Relaxed structures: Co5Cu3

One point defect at a time was put into Co5Cu3: Co vacancy (next to 8 Co and 4 Cu); Co vacancy (next to 7 Co and 5 Cu); Co-on-Cu antisite (site 2 of 2). The perfect cell has 32 atoms. Its lattice was held, and the atoms relaxed.

Co5Cu3 (Fmm2), spin-polarized, relaxed in r2SCAN:
{"group": "Fmm2", "cell": {"a": 4.969, "b": 8.28, "c": 8.604}, "sites": [["Co", "4a", 0, 0, 0.7055], ["Co", "8b", 0.25, 0.25, 0.2918], ["Co", "8c", 0, 0.2478, 0.5444], ["Cu", "4a", 0, 0, 0.2081], ["Cu", "8d", 0.2489, 0, 0.9571]]}

A neutral Co vacancy (next to 8 Co and 4 Cu) in Co5Cu3 (Fmm2), 32-atom cell, spin-polarized, relaxed in PBEsol:
{"group": "C2", "cell": {"a": 12.785, "b": 8.583, "c": 8.135, "beta": 129.52}, "sites": [["Co", "2a", 0, 0.9184, 0], ["Co", "2b", 0, 0.419, 0.5], ["Co", "2b", 0, 0.9178, 0.5], ["Co", "4c", 0.1228, 0.668, 0.6181], ["Co", "4c", 0.1239, 0.1694, 0.6279], ["Co", "4c", 0.1239, 0.1718, 0.1196], ["Co", "4c", 0.1256, 0.6701, 0.1281], ["Co", "4c", 0.1258, 0.8308, 0.3767], ["Co", "4c", 0.1264, 0.3299, 0.8754], ["Co", "4c", 0.2472, 0.4177, 0.2451], ["Co", "4c", 0.2494, 0.9179, 0.2503], ["Cu", "4c", 0.0008, 0.5782, 0.7578], ["Cu", "4c", 0.0009, 0.0822, 0.2502], ["Cu", "4c", 0.1229, 0.3329, 0.3691], ["Cu", "4c", 0.1238, 0.8319, 0.8731], ["Cu", "4c", 0.2487, 0.5809, 0.998], ["Cu", "4c", 0.2498, 0.0816, 0.5008]]}

A neutral Co vacancy (next to 8 Co and 4 Cu) in Co5Cu3 (Fmm2), 32-atom cell, spin-polarized, relaxed in r2SCAN:
{"group": "C2", "cell": {"a": 12.935, "b": 8.604, "c": 8.28, "beta": 129.8}, "sites": [["Co", "2a", 0, 0.9177, 0], ["Co", "2b", 0, 0.4186, 0.5], ["Co", "2b", 0, 0.9171, 0.5], ["Co", "4c", 0.123, 0.1718, 0.6248], ["Co", "4c", 0.1233, 0.6683, 0.6194], ["Co", "4c", 0.1239, 0.6699, 0.126], ["Co", "4c", 0.1245, 0.173, 0.1207], ["Co", "4c", 0.1246, 0.8281, 0.3744], ["Co", "4c", 0.1259, 0.3306, 0.8811], ["Co", "4c", 0.2479, 0.4165, 0.2476], ["Co", "4c", 0.2494, 0.4169, 0.7498], ["Cu", "4c", 0.0014, 0.0816, 0.2508], ["Cu", "4c", 0.0016, 0.579, 0.7572], ["Cu", "4c", 0.1231, 0.3331, 0.3694], ["Cu", "4c", 0.1257, 0.8324, 0.8747], ["Cu", "4c", 0.2496, 0.0823, 0.9994], ["Cu", "4c", 0.2497, 0.0808, 0.5004]]}

A neutral Co vacancy (next to 7 Co and 5 Cu) in Co5Cu3 (Fmm2), 32-atom cell, spin-polarized, relaxed in PBEsol:
31
Lattice="-4.9314 4.0677 4.2916 -4.9314 -4.0677 -4.2916 -4.9314 -4.0677 4.2916" pbc="T T T"
Cu -4.934 -4.061 -2.511
Co -6.174 -2.045 -1.797
Co -3.687 -2.028 -1.769
Cu -8.63 -4.071 -0.365
Cu -6.164 -4.071 -0.365
Co -9.867 -6.077 0.371
Co -9.863 -2.065 0.373
Co -4.932 -2.065 0.373
Co -7.397 -2.007 0.36
Co -2.466 -1.999 0.37
Co -9.865 -4.081 1.775
Cu -7.397 -4.056 1.793
Co -7.397 -0.005 1.776
Cu -4.929 0.007 1.781
Co -2.466 0.013 1.782
Co -11.114 -2.033 2.505
Co -8.63 -2.024 2.499
Co -6.164 -2.024 2.499
Co -3.68 -2.033 2.505
Co -6.176 2.04 2.523
Co -3.689 2.023 2.494
Cu -13.571 -4.07 3.916
Cu -11.086 -4.07 3.916
Cu -8.617 -4.021 3.939
Cu -6.177 -4.021 3.939
Cu -8.614 -0.028 3.929
Cu -6.18 -0.028 3.929
Co -12.329 -2.065 4.669
Co -9.859 -2.009 4.663
Co -9.861 -0.013 6.067
Cu -7.397 -0.036 6.058

A neutral Co vacancy (next to 7 Co and 5 Cu) in Co5Cu3 (Fmm2), 32-atom cell, spin-polarized, relaxed in r2SCAN:
31
Lattice="-4.9691 4.1398 4.3021 -4.9691 -4.1398 -4.3021 -4.9691 -4.1398 4.3021" pbc="T T T"
Co -6.216 -2.082 -1.811
Co -3.718 -2.076 -1.785
Cu -8.694 -4.144 -0.371
Cu -6.213 -4.144 -0.371
Co -9.946 -6.192 0.397
Co -9.947 -2.079 0.357
Co -7.454 -2.056 0.405
Co -4.961 -2.079 0.357
Cu -7.454 -4.153 1.805
Co -9.927 -4.105 1.779
Co -4.98 -4.105 1.779
Cu -9.933 -0.009 1.792
Co -7.454 0.031 1.785
Cu -4.975 -0.009 1.792
Co -2.485 0.084 1.779
Co -11.206 -2.074 2.485
Co -8.694 -2.078 2.509
Co -6.213 -2.078 2.509
Co -3.702 -2.074 2.485
Co -6.22 2.064 2.517
Co -3.722 2.058 2.491
Cu -13.671 -4.143 3.929
Cu -11.175 -4.143 3.929
Cu -8.685 -0.04 3.944
Cu -6.222 -0.04 3.944
Cu -8.685 -4.102 3.954
Cu -6.222 -4.102 3.954
Co -12.423 -2.088 4.665
Co -9.93 -2.052 4.7
Co -7.454 2.068 4.677
Cu -7.454 -0.055 6.077

A neutral Co-on-Cu antisite (site 2 of 2) in Co5Cu3 (Fmm2), 32-atom cell, spin-polarized, relaxed in PBEsol:
{"group": "Imm2", "cell": {"a": 8.135, "b": 9.863, "c": 8.583}, "sites": [["Co", "2a", 0, 0, 0.291], ["Co", "2a", 0, 0, 0.7928], ["Co", "2b", 0, 0.5, 0.7934], ["Co", "4c", 0.2463, 0, 0.9569], ["Co", "4c", 0.2497, 0.5, 0.9562], ["Co", "4d", 0, 0.2489, 0.2941], ["Co", "8e", 0.2467, 0.2498, 0.4565], ["Co", "8e", 0.2472, 0.1245, 0.2077], ["Co", "8e", 0.25, 0.1252, 0.7077], ["Cu", "2b", 0, 0.5, 0.2931], ["Cu", "4d", 0, 0.1244, 0.5425], ["Cu", "4d", 0, 0.1258, 0.0425], ["Cu", "4d", 0, 0.2504, 0.792], ["Cu", "4d", 0, 0.3748, 0.0433], ["Cu", "4d", 0, 0.3755, 0.5433]]}

A neutral Co-on-Cu antisite (site 2 of 2) in Co5Cu3 (Fmm2), 32-atom cell, spin-polarized, relaxed in r2SCAN:
{"group": "Imm2", "cell": {"a": 8.28, "b": 9.938, "c": 8.604}, "sites": [["Co", "2a", 0, 0, 0.2937], ["Co", "2a", 0, 0, 0.7944], ["Co", "2b", 0, 0.5, 0.7928], ["Co", "4c", 0.2487, 0, 0.9561], ["Co", "4c", 0.2493, 0, 0.4556], ["Co", "4d", 0, 0.2469, 0.2933], ["Co", "8e", 0.2474, 0.25, 0.4555], ["Co", "8e", 0.2494, 0.1254, 0.2074], ["Co", "8e", 0.2499, 0.3745, 0.209], ["Cu", "2b", 0, 0.5, 0.2927], ["Cu", "4d", 0, 0.1249, 0.5445], ["Cu", "4d", 0, 0.1252, 0.0418], ["Cu", "4d", 0, 0.2513, 0.7927], ["Cu", "4d", 0, 0.3749, 0.043], ["Cu", "4d", 0, 0.3753, 0.5424]]}
